Relaxed structures: Al4As3Sb

In Al4As3Sb, one As atom in 12 (site 2 of 3) was replaced by C, P or Te. All runs used one cell of 32 atoms, in which the atoms and the lattice relaxed.

C substituting for As (site 2 of 3) in Al4As3Sb (R3m), 1 in 12, spin-polarized, relaxed in PBE (VASP):
{"group": "R3m", "cell": {"a": 8.116, "c": 40.466}, "sites": [["Al", "3a", 0, 0, 0.2501], ["Al", "3a", 0, 0, 0.5047], ["Al", "3a", 0, 0, 0.7543], ["Al", "3a", 0, 0, 0.9829], ["Al", "9b", 0.0007, 0.5003, 0.502], ["Al", "9b", 0.0015, 0.5007, 0.7541], ["Al", "9b", 0.0048, 0.5024, 0.9934], ["Al", "9b", 0.1928, 0.3855, 0.5848], ["As", "3a", 0, 0, 0.1884], ["As", "3a", 0, 0, 0.4414], ["As", "9b", 0.0001, 0.5001, 0.4407], ["As", "9b", 0.1693, 0.3386, 0.5232], ["As", "9b", 0.1697, 0.3394, 0.2668], ["C", "3a", 0, 0, 0.9336], ["Sb", "3a", 0, 0, 0.6883], ["Sb", "9b", 0.0159, 0.5079, 0.6872]]}

P substituting for As (site 2 of 3) in Al4As3Sb (R3m), 1 in 12, relaxed in PBE (VASP):
{"group": "R3m", "cell": {"a": 8.264, "c": 40.524}, "sites": [["Al", "3a", 0, 0, 0.2489], ["Al", "3a", 0, 0, 0.5018], ["Al", "3a", 0, 0, 0.754], ["Al", "3a", 0, 0, 0.9937], ["Al", "9b", 0.0005, 0.5002, 0.9957], ["Al", "9b", 0.0006, 0.5003, 0.7539], ["Al", "9b", 0.1667, 0.3334, 0.8347], ["Al", "9b", 0.1701, 0.3403, 0.5825], ["As", "3a", 0, 0, 0.1876], ["As", "3a", 0, 0, 0.4402], ["As", "9b", 0, 0.5, 0.4401], ["As", "9b", 0.1668, 0.3337, 0.268], ["As", "9b", 0.1672, 0.3345, 0.5211], ["P", "3a", 0, 0, 0.9344], ["Sb", "3a", 0, 0, 0.6881], ["Sb", "9b", 0.0024, 0.5012, 0.6877]]}

Te substituting for As (site 2 of 3) in Al4As3Sb (R3m), 1 in 12, relaxed in PBE (VASP):
{"group": "R3m", "cell": {"a": 8.369, "c": 40.54}, "sites": [["Al", "3a", 0, 0, 0.245], ["Al", "3a", 0, 0, 0.499], ["Al", "3a", 0, 0, 0.7525], ["Al", "3a", 0, 0, 0.9984], ["Al", "9b", 0.0011, 0.5006, 0.2447], ["Al", "9b", 0.0016, 0.5008, 0.4986], ["Al", "9b", 0.0028, 0.5014, 0.0041], ["Al", "9b", 0.1799, 0.3597, 0.0868], ["As", "3a", 0, 0, 0.56], ["As", "3a", 0, 0, 0.8134], ["As", "9b", 0.1668, 0.3336, 0.8934], ["As", "9b", 0.1669, 0.3338, 0.1473], ["As", "9b", 0.1683, 0.3366, 0.3988], ["Sb", "3a", 0, 0, 0.3116], ["Sb", "9b", 0.0068, 0.5034, 0.3113], ["Te", "3a", 0, 0, 0.0653]]}
